Sb4SeTe5 (P1)

The starting structure is that of Sb2Te3 (R-3m), with 1/6 of the Te replaced by Se in one ordered arrangement.

The geometry is from r2SCAN+D3(BJ) (VASP, 450 eV cutoff). Single-point runs followed with the hybrid HSE06@PBE (GPAW). Values from PBE+D3(BJ) (VASP) follow a separate relaxation.

Computing times, on virtual CPUs of a shared server
Method | k-points | One run
r2SCAN+D3(BJ) (VASP) | 6×4×6 | not given
r2SCAN+D3(BJ) (GPAW) | 6×4×6 | 12 min on 8 CPUs
PBE+D3(BJ) (VASP) | 6×4×6 | not given
r2SCAN+rVV10 (VASP) | 6×4×6 | not given
HSE06@PBE (GPAW) | 3×2×3 | 2.4 min on 4 CPUs
One run is the wall time to compute the 10-atom cell from scratch, at fixed geometry with those k-points, plus any analysis of its bands, orbitals and charges, which differs between methods.

To within 0.02 Å, the relaxed crystal has the higher symmetry Cm. In a test of crystals so near a higher symmetry, about one in twenty had stopped over 1 meV per atom short of its minimum. Spin-orbit coupling is left out of the properties listed below, though the crystal holds Te.

Band gap (eV): r2SCAN+D3(BJ) gives 0.26, HSE06@PBE gives 0.34
Formation energy (eV/atom): r2SCAN+D3(BJ) gives −0.149, PBE+D3(BJ) gives −0.142
Volume per atom (Å³): r2SCAN+D3(BJ) gives 31.79, PBE+D3(BJ) gives 30.61

The r2SCAN+D3(BJ) gap is so narrow that the bands may be crossed or inverted.

At 0 K, the machine-learned potential PET-OMat-S+D3(BJ) finds no imaginary vibration in a supercell of 80 atoms.

The crystal is triclinic, P1 (No. 1), with a = 4.237 Å, b = 7.338 Å, c = 10.514 Å, α = 83.2°, β = 78.4°, γ = 90.0°. Its sites are Se (0.170, 0.392, 0.6605); Sb (0.906, 0.301, 0.1878), (0.597, 0.205, 0.8066), (0.401, 0.801, 0.1978), (0.101, 0.692, 0.7980); Te (0.320, 0.111, 0.3597), (0.003, 0.000, 0.9945), (0.682, 0.895, 0.6353), (0.819, 0.602, 0.3621), (0.501, 0.503, 0.9978).